Crystal record: K2Co3O4 (C2/c)

The starting structure is that of Rb2Zn3O4 (C2/c), with Zn replaced by Co, and Rb replaced by K.

Method
VASP relaxed the atoms and the lattice in PBE+U, with PBE PAW potentials (O, K_sv, Co), a 520 eV cutoff, Gaussian smearing of 0.05 eV, U = 3.32 eV on Co d and 4×4×4 k-points along the computed cell's own vectors. r2SCAN was run once at that geometry, with no U, from the same starting spins. The spins are collinear and spin–orbit coupling is left out, so no moment has an orbital part. An atom's moment is the part within a sphere round it, so the atoms' moments needn't add up to the cell's. In a test, such moments on V to Ni lay typically 0.2 to 0.4 μB from measured ordered moments. In a test, a search of spin orders like the one below ended with antiparallel spins for three in four known antiferromagnets, and with parallel ones for seven in eight ferromagnets.

Computing times, on virtual CPUs of a shared Intel Xeon server
Method | k-points | Work | Runs | Total CPU time
PBE+U (VASP) | 4×4×4 | 1 cell of 18 atoms, relaxed | 8 | 5 h
r2SCAN (VASP) | 4×4×4 | 1 cell of 18 atoms, fixed geometry | 1 | 1.9 h
A total includes any relaxation, mostly from another method's geometry, and further runs for band edges, spin states, other properties or references, whose cells and meshes can differ.

The PBE+U formation energy is against the pure elements, each relaxed by the same method but with no U on Co. It includes the fitted corrections of Wang et al. (2021) that the Materials Project uses: −0.687 eV for each O and −1.638 eV for each Co. In a test on known compounds, such values lay typically 0.05 eV per atom from measured enthalpies, and over 0.18 in one case of ten. It doesn't show whether the crystal is stable against other compounds.

Structure
The crystal is monoclinic (C2/c). Its 18-atom cell in extended XYZ format, in Å:
18
Lattice="7.4693 -3.2277 -0.148 7.4693 3.2277 -0.148 -1.2344 0 5.6289" pbc="T T T"
O 3.672 0.801 1.125
O 10.65 0.801 1.394
O 10.032 -0.801 4.208
O 3.055 -0.801 3.939
O 6.034 -1.126 2.434
O 8.287 -1.126 0.085
O 5.417 1.126 5.248
O 7.67 1.126 2.899
K 8.023 2.432 5.369
K 5.064 2.432 2.778
K 5.681 -2.432 -0.036
K 8.64 -2.432 2.555
Co 10.228 -0.753 0.287
Co 4.094 -0.753 2.232
Co 7.161 0.103 1.259
Co 6.544 -0.103 4.074
Co 3.477 0.753 5.046
Co 9.611 0.753 3.101

Spin moments in μB, in the same order of atoms:
PBE+U: 0.04 −0.05 0.05 −0.04 −0.04 0.04 0.04 −0.04 0.00 0.00 0.00 0.00 2.59 −2.59 2.63 −2.63 2.59 −2.59
r2SCAN: 0.06 −0.06 0.06 −0.06 −0.07 0.06 0.07 −0.06 0.00 0.00 0.00 0.00 2.49 −2.49 2.54 −2.54 2.49 −2.49

Results
Property | Method and value
Net spin moment of the 18-atom cell | PBE+U gives 0.00 μB, r2SCAN gives 0.00 μB
Formation energy | PBE+U gives −1.384 eV/atom
Volume | PBE+U gives 15.01 Å³ per atom

In PBE+U the state given has antiparallel spins that cancel, and a gap at the computed k-points. Its spins started with sizes of 4 μB on Co. The crystal was first relaxed from a start with parallel spins, and two other patterns of signs were then tried at that geometry. The lower lay 236 meV per atom of Co below the first state, so it was relaxed in its turn and is the one given. The first had parallel spins, with a net moment of 18.00 μB for this cell. An order that wasn't tried may lie lower. The relaxation kept the symmetry of the atoms and their starting spins. Any distortions of under 0.02 Å were then averaged out.